Trigonal Y5Ga2N7 from first principles

Y5Ga2N7 was built from In5Ga2N7 (R3m; itself made from InN by substitution) by replacing In by Y.

How was it computed?
Structure relaxed by PBEsol in the program VASP. Relaxed separately: the machine-learned potential PET-OMat-S.

Computing times, on virtual CPUs of a shared server
Method | k-points | One run
PBEsol (VASP) | 8×8×8 | 2.6 min on 8 CPUs
PET-OMat-S | n/a | under 1 s on 1 CPU
One run is the wall time to compute the 14-atom cell from scratch, at fixed geometry with those k-points, plus any analysis of its bands, orbitals and charges, which differs between methods.

Where are the atoms?
Trigonal, R3m (No. 160, hexagonal axes), with a = 3.561 Å, c = 61.328 Å
N 3a (0, 0, 0.9632), 3a (0, 0, 0.2556), 3a (0, 0, 0.5392), 3a (0, 0, 0.8218), 3a (0, 0, 0.1045), 3a (0, 0, 0.3872), 3a (0, 0, 0.6796)
Ga 3a (0, 0, 0.2870), 3a (0, 0, 0.7110)
Y 3a (0, 0, 0.0003), 3a (0, 0, 0.5761), 3a (0, 0, 0.8588), 3a (0, 0, 0.1414), 3a (0, 0, 0.4243)

Y has 4 N at 2.20 to 2.28 Å; Ga has 4 N at 1.93 to 2.14 Å.

What is known of its stability?
At 0 K, PET-OMat-S finds no imaginary vibration in a supercell of 56 atoms.

What does the calculation predict?
Band gap (eV): PBEsol gives 0.84
Formation energy (eV/atom): PBEsol gives −1.162, PET-OMat-S gives −1.117
Volume per atom (Å³): PBEsol gives 16.03, PET-OMat-S gives 16.58
Bulk modulus (GPa): PET-OMat-S gives 112
Harmonic-mean electron mass (m_e): PBEsol gives 0.183

In PBEsol the gap is indirect; the valence edge is mainly N p; the conduction edge is mainly Ga s and N s.